Relaxed structures: IrTe2

Biaxial strain was applied to IrTe2 in the (0001) plane. Positive strain is tensile. The atoms and the rest of the lattice relaxed, so that the only stress is the imposed one.

IrTe2 (P-3m1), +1% biaxial strain in the (0001) plane, relaxed in PBE+D3(BJ) (VASP):
{"group": "P-3m1", "cell": {"a": 3.978, "c": 5.237}, "sites": [["Ir", "1a", 0, 0, 0], ["Te", "2d", "1/3", "2/3", 0.742]]}

IrTe2 (P-3m1), +2% biaxial strain in the (0001) plane, relaxed in PBE+D3(BJ) (VASP):
{"group": "P-3m1", "cell": {"a": 4.017, "c": 5.186}, "sites": [["Ir", "1a", 0, 0, 0], ["Te", "2d", "1/3", "2/3", 0.7441]]}

IrTe2 (P-3m1), +3% biaxial strain in the (0001) plane, relaxed in PBE+D3(BJ) (VASP):
{"group": "P-3m1", "cell": {"a": 4.057, "c": 5.133}, "sites": [["Ir", "1a", 0, 0, 0], ["Te", "2d", "1/3", "2/3", 0.7463]]}

IrTe2 (P-3m1), +3% biaxial strain in the (0001) plane, other dimensions held, relaxed in PBE+D3(BJ) (VASP):
{"group": "P-3m1", "cell": {"a": 4.057, "c": 5.29}, "sites": [["Ir", "1a", 0, 0, 0], ["Te", "2d", "1/3", "2/3", 0.751]]}
